Relaxed structures: Co2NiPd

In Co2NiPd, every Ni atom was replaced by Ru, Ag or Ir. Each began in the structure of Co2NiPd, and the atoms and the lattice relaxed within its symmetry.

Co2NiPd (P21/m), spin-polarized, relaxed in r2SCAN:
{"group": "P2_1/m", "cell": {"a": 4.474, "b": 2.575, "c": 8.406, "beta": 100.48}, "sites": [["Co", "2e", 0.2713, 0.75, 0.5043], ["Co", "2e", 0.4976, 0.75, 0.253], ["Ni", "2e", 0.2666, 0.25, 0.0055], ["Pd", "2e", 0.0027, 0.75, 0.7506]]}

Co2RuPd (P21/m), spin-polarized, relaxed in r2SCAN (doubtful):
{"group": "P2_1/m", "cell": {"a": 4.556, "b": 2.643, "c": 8.68, "beta": 101.71}, "sites": [["Co", "2e", 0.2815, 0.75, 0.5085], ["Co", "2e", 0.4914, 0.25, 0.7432], ["Pd", "2e", 0.0095, 0.25, 0.2627], ["Ru", "2e", 0.2627, 0.25, 0.0072]]}

Co2IrPd (P21/m), spin-polarized, relaxed in r2SCAN:
{"group": "P2_1/m", "cell": {"a": 4.604, "b": 2.659, "c": 8.665, "beta": 101.52}, "sites": [["Co", "2e", 0.2871, 0.75, 0.5082], ["Co", "2e", 0.4968, 0.25, 0.7426], ["Ir", "2e", 0.257, 0.25, 0.0092], ["Pd", "2e", 0.0055, 0.25, 0.2682]]}

Co2AgPd (P21/m), held on the lattice of Co2NiPd, spin-polarized, relaxed in PBEsol:
{"group": "P2_1/m", "cell": {"a": 4.412, "b": 2.564, "c": 8.357, "beta": 100.78}, "sites": [["Ag", "2e", 0.2552, 0.25, 0.0061], ["Co", "2e", 0.2775, 0.75, 0.5046], ["Co", "2e", 0.4941, 0.25, 0.7293], ["Pd", "2e", 0.0022, 0.25, 0.2679]]}

Co2AgPd (P21/m), held on the lattice of Co2NiPd, spin-polarized, relaxed in r2SCAN:
{"group": "P2_1/m", "cell": {"a": 4.475, "b": 2.576, "c": 8.408, "beta": 100.48}, "sites": [["Ag", "2e", 0.2553, 0.25, 0.0059], ["Co", "2e", 0.2784, 0.75, 0.5042], ["Co", "2e", 0.4929, 0.25, 0.7281], ["Pd", "2e", 0.0028, 0.25, 0.2681]]}
